Relaxed structures: ZrIBr2

In ZrIBr2, one Br atom in 16 was replaced by S or Se. All runs used one cell of 32 atoms, in which the atoms and the lattice relaxed.

ZrIBr2 (Cmcm), relaxed in rVV10:
{"group": "Cmcm", "cell": {"a": 11.685, "b": 7.187, "c": 6.361}, "sites": [["Br", "8g", 0.1652, 0.1526, 0.75], ["I", "4c", 0, 0.3431, 0.25], ["Zr", "4a", 0, 0, 0]]}

ZrIBr2 (Cmcm), relaxed in HSE06+D3(BJ):
{"group": "Cmcm", "cell": {"a": 11.504, "b": 7.043, "c": 6.258}, "sites": [["Br", "8g", 0.1649, 0.151, 0.75], ["I", "4c", 0, 0.3427, 0.25], ["Zr", "4a", 0, 0, 0]]}

S substituting for Br in ZrIBr2 (Cmcm), 1 in 16, relaxed in r2SCAN+D3(BJ):
32
Lattice="0.0157 7.2328 6.3499 -0.0157 -7.2328 6.3499 11.7713 0.0258 0" pbc="T T T"
Zr 0.084 -0.057 0.084
I 5.781 -1.147 1.587
S 1.733 -1.025 1.587
Br 9.796 -0.931 1.587
Zr 0.084 -0.057 3.091
Br 3.966 -2.557 4.767
Br 7.75 -2.518 4.759
I 11.745 -2.422 4.769
Br 1.929 1.039 4.772
Br 9.916 1.065 4.819
I 5.916 1.235 4.762
Br 3.981 4.676 4.758
Br 7.766 4.715 4.766
I 11.76 4.811 4.756
Zr 5.868 -3.583 6.389
Zr 0.032 -0.023 6.368
Zr 5.88 3.656 6.391
I 11.703 -4.778 7.937
Br 3.964 -4.67 7.937
Br 7.778 -4.657 7.937
Br 1.933 -1.121 7.937
I 5.885 -1.145 7.937
Br 9.892 -1.065 7.937
I 0.074 2.412 7.937
Br 4 2.53 7.937
Br 7.812 2.614 7.937
Zr 5.868 -3.583 9.486
Zr 0.032 -0.023 9.507
Zr 5.88 3.656 9.484
Br 1.929 1.039 11.103
Br 9.916 1.065 11.056
I 5.916 1.235 11.112

S substituting for Br in ZrIBr2 (Cmcm), 1 in 16, relaxed in rVV10:
32
Lattice="0.0153 7.162 6.3995 -0.0153 -7.162 6.3995 11.6445 0.0252 0" pbc="T T T"
Zr 0.092 -0.06 0.083
I 5.706 -1.103 1.6
S 1.761 -1.04 1.6
Br 9.649 -0.95 1.6
Zr 0.092 -0.06 3.116
Zr 5.802 -3.551 3.197
Br 3.877 -2.488 4.805
Br 7.718 -2.455 4.794
I 11.617 -2.45 4.809
Br 1.953 1.065 4.808
I 5.851 1.153 4.8
Br 3.892 4.674 4.795
Br 7.734 4.707 4.805
I 11.632 4.712 4.79
Br 9.76 1.081 4.851
Zr 5.807 -3.557 6.4
Zr 0.029 -0.017 6.409
Zr 5.818 3.611 6.402
I 11.576 -4.684 7.999
Br 3.886 -4.646 7.999
Br 7.726 -4.643 7.999
Br 1.954 -1.124 7.999
I 5.831 -1.1 7.999
Br 9.738 -1.072 7.999
I 0.066 2.445 7.999
Br 3.922 2.482 7.999
Br 7.763 2.563 7.999
Zr 5.807 -3.557 9.599
Zr 0.029 -0.017 9.59
Br 9.76 1.081 11.148
Br 1.953 1.065 11.19
I 5.851 1.153 11.198

S substituting for Br in ZrIBr2 (Cmcm), 1 in 16, relaxed in HSE06+D3(BJ):
32
Lattice="0.0183 7.0158 6.2788 -0.0183 -7.0158 6.2788 11.4392 0.0299 0" pbc="T T T"
Zr 0.089 -0.059 0.078
I 5.605 -1.065 1.57
S 1.734 -1.025 1.57
Br 9.486 -0.931 1.57
Zr 0.089 -0.059 3.062
Br 3.813 -2.446 4.714
Br 7.573 -2.418 4.705
I 11.415 -2.397 4.72
Br 1.916 1.044 4.718
I 5.747 1.146 4.71
Br 3.831 4.57 4.704
Br 7.591 4.598 4.713
I 11.433 4.619 4.698
Br 9.595 1.062 4.752
Zr 5.699 -3.476 6.312
Zr 0.032 -0.018 6.295
Zr 5.714 3.547 6.312
I 11.371 -4.584 7.849
Br 3.807 -4.55 7.849
Br 7.591 -4.547 7.849
Br 1.919 -1.106 7.849
I 5.727 -1.062 7.849
Br 9.569 -1.045 7.849
I 0.061 2.397 7.849
Br 3.847 2.435 7.849
Br 7.629 2.512 7.849
Zr 5.699 -3.476 9.385
Zr 0.032 -0.018 9.402
Zr 5.714 3.547 9.385
Br 9.595 1.062 10.945
Br 1.916 1.044 10.979
I 5.747 1.146 10.988

Se substituting for Br in ZrIBr2 (Cmcm), 1 in 16, relaxed in r2SCAN+D3(BJ):
32
Lattice="0.001 7.2322 6.3563 -0.001 -7.2322 6.3563 11.7943 0.0016 0" pbc="T T T"
Zr 0.085 -0.047 0.071
I 5.86 -1.17 1.589
Se 1.871 -1.079 1.589
Br 9.84 -0.962 1.589
Zr 0.085 -0.047 3.108
I 11.766 4.797 4.746
Br 3.992 -2.566 4.767
Br 7.776 -2.551 4.768
I 11.765 -2.435 4.789
Br 9.921 1.04 4.813
Br 1.908 1.074 4.795
I 5.906 1.214 4.765
Br 3.993 4.667 4.768
Br 7.777 4.682 4.766
Zr 5.885 -3.602 6.396
Zr 0.016 -0.008 6.374
Zr 5.889 3.634 6.397
I 11.731 -4.801 7.945
Br 3.976 -4.68 7.945
Br 7.792 -4.68 7.945
I 5.897 -1.165 7.945
Br 1.922 -1.096 7.945
Br 9.897 -1.074 7.945
I 0.032 2.428 7.945
Br 3.998 2.528 7.945
Br 7.809 2.569 7.945
Zr 5.885 -3.602 9.495
Zr 0.016 -0.008 9.517
Zr 5.889 3.634 9.494
Br 9.921 1.04 11.078
Br 1.908 1.074 11.096
I 5.906 1.214 11.125

Se substituting for Br in ZrIBr2 (Cmcm), 1 in 16, relaxed in rVV10:
32
Lattice="-0.0013 7.1626 6.4058 0.0013 -7.1626 6.4058 11.6721 -0.0022 0" pbc="T T T"
Zr 0.089 -0.046 0.071
Se 1.901 -1.097 1.601
I 5.796 -1.128 1.601
Br 9.694 -0.979 1.601
Zr 0.089 -0.046 3.132
Zr 5.832 -3.577 3.201
Br 3.906 -2.502 4.802
Br 7.746 -2.487 4.806
I 11.64 -2.465 4.827
Br 1.933 1.099 4.832
I 5.845 1.131 4.802
Br 9.768 1.054 4.848
Br 3.904 4.66 4.806
Br 7.745 4.676 4.803
I 11.638 4.698 4.782
Zr 5.826 -3.579 6.407
Zr 0.013 -0.003 6.416
Zr 5.831 3.586 6.408
Br 3.902 -4.66 8.007
Br 7.745 -4.666 8.007
I 11.609 -4.708 8.007
Br 1.943 -1.103 8.007
I 5.84 -1.122 8.007
Br 9.748 -1.084 8.007
I 0.027 2.459 8.007
Br 3.926 2.476 8.007
Br 7.764 2.518 8.007
Zr 5.826 -3.579 9.608
Zr 0.013 -0.003 9.599
Br 1.933 1.099 11.183
I 5.845 1.131 11.212
Br 9.768 1.054 11.167

Se substituting for Br in ZrIBr2 (Cmcm), 1 in 16, relaxed in HSE06+D3(BJ):
32
Lattice="0.0017 7.0143 6.2844 -0.0017 -7.0143 6.2844 11.4627 0.0027 0" pbc="T T T"
Zr 0.085 -0.045 0.064
Se 1.862 -1.078 1.571
I 5.688 -1.089 1.571
Br 9.524 -0.958 1.571
Zr 0.085 -0.045 3.078
Br 3.838 -2.459 4.712
Br 7.597 -2.448 4.715
I 11.435 -2.411 4.735
Br 9.601 1.038 4.749
Br 1.898 1.073 4.739
I 5.74 1.122 4.712
Br 3.84 4.555 4.714
Br 7.599 4.567 4.712
I 11.436 4.603 4.691
Zr 5.717 -3.497 6.318
Zr 0.018 -0.004 6.301
Zr 5.723 3.522 6.318
Br 3.823 -4.565 7.855
Br 7.609 -4.566 7.855
I 11.402 -4.605 7.855
Br 1.909 -1.087 7.855
I 5.734 -1.083 7.855
Br 9.576 -1.057 7.855
I 0.027 2.411 7.855
Br 3.849 2.424 7.855
Br 7.629 2.47 7.855
Zr 5.717 -3.497 9.393
Zr 0.018 -0.004 9.41
Zr 5.723 3.522 9.393
Br 9.601 1.038 10.962
Br 1.898 1.073 10.971
I 5.74 1.122 10.999
